Relaxed structures: YTiNbIr2

In YTiNbIr2, one Ir atom in 10 was replaced by Ni, Pt or Au. All runs used one cell of 25 atoms, in which the atoms and the lattice relaxed.

Ni substituting for Ir in YTiNbIr2 (I-4m2), 1 in 10, relaxed in r2SCAN:
25
Lattice="6.5146 2.1688 5.2054 -2.1713 6.5056 5.2054 -6.5146 -2.1688 5.2054" pbc="T T T"
Ti -2.164 0.004 2.56
Nb -0.019 2.171 2.562
Ir -0.012 0.006 3.928
Y 2.135 2.15 5.203
Y -2.171 2.168 5.218
Y -2.148 6.469 5.209
Ir 4.343 4.337 6.363
Ir -4.324 0.019 6.501
Ir -0.02 0.022 6.496
Ir -4.323 4.315 6.496
Ir -0.019 4.318 6.501
Ti -4.34 2.166 7.848
Ti -0.003 2.171 7.848
Nb 2.191 4.335 7.767
Ti 0 6.506 7.819
Nb -2.171 0.031 7.861
Nb -2.172 4.306 7.861
Ir -6.531 2.156 9.136
Ni -2.171 2.168 9.135
Ir 2.188 2.181 9.136
Ir 2.184 6.5 9.134
Y -4.366 4.373 10.414
Y 0.036 4.356 10.408
Ti -2.179 4.333 12.97
Nb 0 6.506 13.019

Ni substituting for Ir in YTiNbIr2 (I-4m2), 1 in 10, relaxed in PBEsol:
25
Lattice="6.4629 2.1527 5.1737 -2.154 6.4574 5.1737 -6.4629 -2.1527 5.1737" pbc="T T T"
Ti -2.147 0.005 2.543
Nb -0.02 2.154 2.545
Ir -0.013 0.004 3.903
Y 2.118 2.132 5.172
Y -2.154 2.152 5.185
Y -2.131 6.421 5.178
Ir 4.309 4.305 6.323
Ir -4.29 0.018 6.462
Ir -0.019 0.022 6.457
Ir -4.29 4.283 6.457
Ir -0.019 4.287 6.462
Nb 2.175 4.303 7.719
Nb -2.153 0.032 7.814
Ti -4.304 2.149 7.804
Ti -0.005 2.156 7.804
Nb -2.156 4.272 7.814
Ti 0 6.457 7.771
Ir -6.478 2.139 9.08
Ni -2.154 2.152 9.076
Ir 2.17 2.166 9.08
Ir 2.167 6.454 9.077
Y 0.036 4.325 10.346
Y -4.332 4.341 10.352
Ti -2.161 4.3 12.89
Nb 0 6.457 12.941

Pt substituting for Ir in YTiNbIr2 (I-4m2), 1 in 10, relaxed in r2SCAN:
25
Lattice="6.5223 2.1765 5.2545 -2.1741 6.5293 5.2545 -6.5223 -2.1765 5.2545" pbc="T T T"
Ti -2.176 0.002 2.631
Nb 0.001 2.176 2.632
Y -2.174 2.176 5.247
Y 2.172 2.172 5.254
Ir -4.344 0.005 6.542
Ir -0.006 0.001 6.542
Ir -0.005 4.348 6.542
Ir -4.342 4.351 6.542
Ir 4.348 4.353 6.561
Nb -2.175 -0.027 7.87
Ti -4.375 2.178 7.861
Ti 0.026 2.175 7.861
Nb -2.174 4.38 7.87
Nb 2.173 4.353 7.886
Ti 0 6.529 7.886
Ir -6.519 2.176 9.225
Pt -2.174 2.176 9.236
Ir 2.17 2.177 9.225
Ir -2.173 6.527 9.226
Ir 2.173 6.531 9.226
Y -8.689 4.354 10.508
Y -4.355 4.352 10.508
Y 0.002 4.357 10.509
Ti -2.172 4.351 13.14
Nb 0 6.529 13.139

Pt substituting for Ir in YTiNbIr2 (I-4m2), 1 in 10, relaxed in PBEsol:
25
Lattice="6.475 2.1604 5.2192 -2.1584 6.4814 5.2192 -6.475 -2.1604 5.2192" pbc="T T T"
Ti -2.16 0.002 2.612
Nb 0.001 2.159 2.613
Y -2.158 2.16 5.213
Y 2.156 2.154 5.219
Ir -4.313 0.004 6.499
Ir -0.005 0.001 6.5
Ir -4.312 4.32 6.5
Ir -0.004 4.317 6.499
Ir 4.317 4.321 6.515
Nb -2.159 -0.026 7.818
Ti -4.343 2.161 7.81
Ti 0.026 2.16 7.81
Nb -2.158 4.347 7.818
Nb 2.158 4.322 7.832
Ti 0 6.481 7.834
Ir -6.471 2.16 9.162
Pt -2.158 2.16 9.173
Ir 2.155 2.161 9.162
Ir -2.158 6.479 9.164
Ir 2.158 6.484 9.164
Y -8.624 4.321 10.437
Y -4.326 4.322 10.437
Y 0.003 4.327 10.438
Ti -2.156 4.319 13.051
Nb 0 6.481 13.051

Au substituting for Ir in YTiNbIr2 (I-4m2), 1 in 10, relaxed in r2SCAN:
25
Lattice="6.5348 2.1802 5.2676 -2.1785 6.5412 5.2676 -6.5348 -2.1802 5.2676" pbc="T T T"
Ti -2.183 0.001 2.651
Nb 0.008 2.179 2.652
Y -2.178 2.18 5.246
Y -6.52 -2.175 5.265
Y 2.18 2.172 5.266
Ir -4.355 0.007 6.557
Ir -0.007 -0.002 6.558
Ir -4.35 4.363 6.558
Ir -0.002 4.353 6.557
Ir 4.356 4.361 6.633
Ti -4.417 2.185 7.845
Ti 0.06 2.176 7.845
Nb -2.18 -0.062 7.86
Nb -2.177 4.423 7.86
Nb 2.17 4.362 7.92
Ti 0 6.541 7.91
Ir -6.526 2.183 9.247
Ir 2.169 2.178 9.247
Au -2.178 2.18 9.297
Ir -2.175 6.533 9.25
Ir 2.174 6.549 9.25
Y -4.372 4.355 10.533
Y -0.002 4.369 10.533
Ti -2.173 4.36 13.186
Nb 0 6.541 13.173

Au substituting for Ir in YTiNbIr2 (I-4m2), 1 in 10, relaxed in PBEsol:
25
Lattice="6.488 2.1634 5.2319 -2.1632 6.4919 5.2319 -6.488 -2.1634 5.2319" pbc="T T T"
Ti -2.168 0 2.631
Nb 0.008 2.161 2.632
Y -2.163 2.164 5.209
Y 2.161 2.152 5.229
Ir -4.324 0.007 6.514
Ir -0.006 -0.002 6.514
Ir -4.32 4.331 6.514
Ir -0.002 4.321 6.514
Ir 4.325 4.327 6.585
Nb -2.164 -0.058 7.808
Ti -4.384 2.168 7.795
Ti 0.058 2.16 7.795
Nb -2.162 4.386 7.808
Nb 2.154 4.33 7.864
Ti -0.001 6.492 7.857
Ir -6.479 2.166 9.185
Au -2.163 2.164 9.236
Ir 2.153 2.162 9.185
Ir -2.16 6.483 9.187
Ir 2.159 6.501 9.187
Y -8.633 4.33 10.461
Y -4.344 4.327 10.461
Y 0.001 4.34 10.461
Ti -2.158 4.328 13.095
Nb -0.001 6.492 13.084
